Tetragonal Mn2Cu2Cd2AlIn from first principles

This crystal was modelled from MnCuCdAl (P4mm; itself made from Al2MnCu by substitution) by making a 1 + 1 superlattice of Al and In (001) planes.

We optimised the atoms and lattice with plane-wave PBEsol in VASP, keeping the symmetry. We then ran r2SCAN (GPAW) on the result. For comparison we relaxed it with the machine-learned potential SevenNet-l3i5.

Computing times, on virtual CPUs of a shared AMD EPYC server
Method | k-points | One run
PBEsol (VASP) | 13×13×3 | not given
r2SCAN (GPAW) | 13×13×3 | 5.4 min on 8 CPUs
SevenNet-l3i5 | n/a | under 1 s on 1 CPU
One run is the wall time to compute the 8-atom cell from scratch, at fixed geometry with those k-points, plus any analysis of its bands, orbitals and charges, which differs between methods.

The formation energy's elemental references include antiferromagnetic fcc Mn. The density of states is a broadened average over interpolated bands, and can be 20% or more from the value at the Fermi level itself. The spins were started parallel, and another order may lie lower.

The crystal is tetragonal (P4mm). Its primitive cell in POSCAR format:
Mn2Cu2Cd2AlIn
1.0
2.9121 0 0
0 2.9121 0
0 0 14.387
In Al Mn Cu Cd
1 1 2 2 2
Direct
0 0 0.1215
0 0 0.6233
0.5 0.5 0.2549
0.5 0.5 0.7304
0.5 0.5 0.9934
0.5 0.5 0.5202
0 0 0.3909
0 0 0.8654

At 0 K, SevenNet-l3i5 finds a vibration that is very soft or unstable. In PBEsol it is unstable against its elements.

Property | PBEsol | SevenNet-l3i5 | r2SCAN
Formation energy (eV/atom) | 0.081 | 0.054 | n/a
Spin moment per atom (μB) | 0.74 | n/a | 0.85
Volume per atom (Å³) | 15.25 | 15.98 | n/a
Bulk modulus (GPa) | n/a | 81 | n/a
Density of states within 0.4 eV of E_F (states/eV per atom) | 0.51 | n/a | 0.41

It has no band gap in PBEsol, and the states at the Fermi level are mainly Mn d.